Relaxed structures: TaNbP2

In TaNbP2, every P atom was replaced by N, Sb or Bi. Each began in the structure of TaNbP2, and the atoms and the lattice relaxed within its symmetry.

TaNbN2 (C2), relaxed in PBE (VASP):
{"group": "C2", "cell": {"a": 4.121, "b": 10.31, "c": 6.515, "beta": 108.42}, "sites": [["N", "2a", 0, 0.0833, 0], ["N", "2b", 0, 0.3309, 0.5], ["N", "4c", 0.1668, 0.5825, 0.3313], ["N", "4c", 0.1688, 0.8318, 0.8352], ["Nb", "2b", 0, 0.7499, 0.5], ["Nb", "4c", 0.1684, 0.0004, 0.3341], ["Ta", "2a", 0, 0.5012, 0], ["Ta", "4c", 0.1676, 0.2506, 0.8325]]}

TaNbSb2 (C2), relaxed in PBEsol (SIESTA):
{"group": "C2", "cell": {"a": 5.254, "b": 12.13, "c": 8.306, "beta": 108.37}, "sites": [["Nb", "2b", 0, 0.749, 0.5], ["Nb", "4c", 0.1637, 0.9987, 0.3328], ["Sb", "2a", 0, 0.9185, 0], ["Sb", "2b", 0, 0.1699, 0.5], ["Sb", "4c", 0.164, 0.6688, 0.8328], ["Sb", "4c", 0.1649, 0.4196, 0.3338], ["Ta", "2a", 0, 0.4972, 0], ["Ta", "4c", 0.1637, 0.2478, 0.8339]]}

TaNbBi2 (C2), relaxed in PBEsol (SIESTA):
{"group": "C2", "cell": {"a": 5.411, "b": 12.422, "c": 8.546, "beta": 108.33}, "sites": [["Bi", "2a", 0, 0.9188, 0], ["Bi", "2b", 0, 0.1705, 0.5], ["Bi", "4c", 0.1631, 0.6692, 0.8326], ["Bi", "4c", 0.1646, 0.4201, 0.3342], ["Nb", "2b", 0, 0.7488, 0.5], ["Nb", "4c", 0.1627, 0.9983, 0.3326], ["Ta", "2a", 0, 0.4963, 0], ["Ta", "4c", 0.1627, 0.2473, 0.8342]]}
